Relaxed structures: MnFe3

In MnFe3, every Fe atom was replaced by Co or Ru. Each began in the structure of MnFe3, and the atoms and the lattice relaxed within its symmetry.

MnFe3 (R-3m), spin-polarized, relaxed in PBEsol (VASP):
{"group": "R-3m", "cell": {"a": 7.888, "c": 2.389}, "sites": [["Fe", "9d", 0, 0.5, 0.5], ["Mn", "3b", 0, 0, 0.5]]}

MnRu3 (R-3m), held on the lattice of MnFe3, spin-polarized, relaxed in PBEsol (VASP):
{"group": "R-3m", "cell": {"a": 7.888, "c": 2.389}, "sites": [["Mn", "3b", 0, 0, 0.5], ["Ru", "9d", 0, 0.5, 0.5]]}
